Mg4LaCePtCu (Amm2)

This crystal was modelled from Mg4La2PtCu (Amm2) by replacing 50% of the La by Ce in an ordered pattern.

How was it computed?
The geometry is from PBEsol (VASP, 500 eV cutoff) under symmetry constraints. Single-point runs followed with the hybrid HSE06 (our DFT code). Values from the machine-learned potential PET-OMat-S follow a separate relaxation.

Computing times, on virtual CPUs of a shared AMD EPYC server
Method | k-points | One run
PBEsol (VASP) | 5×9×9 | not given
HSE06 (our DFT code) | 4×7×7 | 15 min on 12 CPUs
PET-OMat-S | n/a | under 1 s on 1 CPU
One run is the wall time to compute the 8-atom cell from scratch, at fixed geometry with those k-points, plus any analysis of its bands, orbitals and charges, which differs between methods.

HSE06 tends to make a metal's bands too wide and its moments too large, so a GGA is often nearer to measurement. The density of states is a broadened average over interpolated bands, and can be 20% or more from the value at the Fermi level itself. The spins were started parallel, and another order may lie lower. A review of the runs doubts the formation energy from HSE06 (our DFT code), as the reference from which the result counts may be unsound.

Where are the atoms?
The crystal is orthorhombic (Amm2). Its primitive cell in extended XYZ format, in Å:
8
Lattice="8.2007 0 0 0 2.1453 5.0361 0 -2.1453 5.0361" pbc="T T T"
Mg 1.583 0 7.176
Mg 6.618 0 7.176
Mg 2.481 0 4.134
Mg 5.72 0 4.134
Cu 4.1 0 8.352
Ce 0 0 0.005
La 4.1 0 1.19
Pt 0 0 2.914

What does the calculation predict?
Formation energy (eV/atom): PBEsol gives −0.356, PET-OMat-S gives −0.403
Spin moment per atom (μB): PBEsol gives 0.10, HSE06 gives 0.14
Volume per atom (Å³): PBEsol gives 22.15, PET-OMat-S gives 22.96
Bulk modulus (GPa): PET-OMat-S gives 53
Density of states within 0.4 eV of E_F (states/eV per atom): PBEsol gives 1.56, HSE06 gives 0.45

It has no band gap in PBEsol, and the states at the Fermi level are mainly Ce f. It has none in HSE06 either. Local-orbital PBEsol in the program CP2K has no result, as it didn't converge within the allowed steps. r2SCAN-L in the program VASP has no result, as it failed a test of convergence.

What is known of its stability?
At 0 K, PET-OMat-S finds no imaginary vibration in a supercell of 64 atoms. Its PBEsol energy of mixing from Mg4La2PtCu and Mg4Ce2PtCu in the Amm2 structure is −4 meV/atom.